Relaxed structures: Ge4SSe3

Hydrostatic pressure was applied to Ge4SSe3. The atoms and the lattice relaxed at each pressure.

Ge4SSe3 (Pm), at 2 GPa, relaxed in rev-vdW-DF2 (VASP):
{"group": "Pm", "cell": {"a": 4.234, "b": 3.825, "c": 10.694, "beta": 90.24}, "sites": [["Ge", "1a", 0.6269, 0, 0.618], ["Ge", "1a", 0.8962, 0, 0.1205], ["Ge", "1b", 0.0902, 0.5, 0.8708], ["Ge", "1b", 0.4021, 0.5, 0.3837], ["S", "1b", 0.9998, 0.5, 0.6469], ["Se", "1a", 0.501, 0, 0.8545], ["Se", "1a", 0.9948, 0, 0.3598], ["Se", "1b", 0.489, 0.5, 0.1458]]}

Ge4SSe3 (Pm), at 4 GPa, relaxed in rev-vdW-DF2 (VASP):
{"group": "Pm", "cell": {"a": 4.143, "b": 3.803, "c": 10.537, "beta": 90.19}, "sites": [["Ge", "1a", 0.6219, 0, 0.6162], ["Ge", "1a", 0.902, 0, 0.1176], ["Ge", "1b", 0.0834, 0.5, 0.8729], ["Ge", "1b", 0.408, 0.5, 0.3861], ["S", "1b", 0.0024, 0.5, 0.6458], ["Se", "1a", 0.5024, 0, 0.856], ["Se", "1a", 0.993, 0, 0.3603], ["Se", "1b", 0.4869, 0.5, 0.145]]}

Ge4SSe3 (Pm), at 6 GPa, relaxed in rev-vdW-DF2 (VASP):
{"group": "Pm", "cell": {"a": 4.071, "b": 3.782, "c": 10.42, "beta": 90.14}, "sites": [["Ge", "1a", 0.6166, 0, 0.615], ["Ge", "1a", 0.9082, 0, 0.1157], ["Ge", "1b", 0.0769, 0.5, 0.8741], ["Ge", "1b", 0.4131, 0.5, 0.3879], ["S", "1b", 0.004, 0.5, 0.6449], ["Se", "1a", 0.5031, 0, 0.8571], ["Se", "1a", 0.9919, 0, 0.3608], ["Se", "1b", 0.4861, 0.5, 0.1446]]}

Ge4SSe3 (Pm), at 8 GPa, relaxed in rev-vdW-DF2 (VASP):
{"group": "Pm", "cell": {"a": 4.012, "b": 3.761, "c": 10.325, "beta": 90.1}, "sites": [["Ge", "1a", 0.6124, 0, 0.614], ["Ge", "1a", 0.9131, 0, 0.114], ["Ge", "1b", 0.0717, 0.5, 0.8752], ["Ge", "1b", 0.4176, 0.5, 0.3894], ["S", "1b", 0.0053, 0.5, 0.6443], ["Se", "1a", 0.5036, 0, 0.8578], ["Se", "1a", 0.9911, 0, 0.3609], ["Se", "1b", 0.4852, 0.5, 0.1444]]}
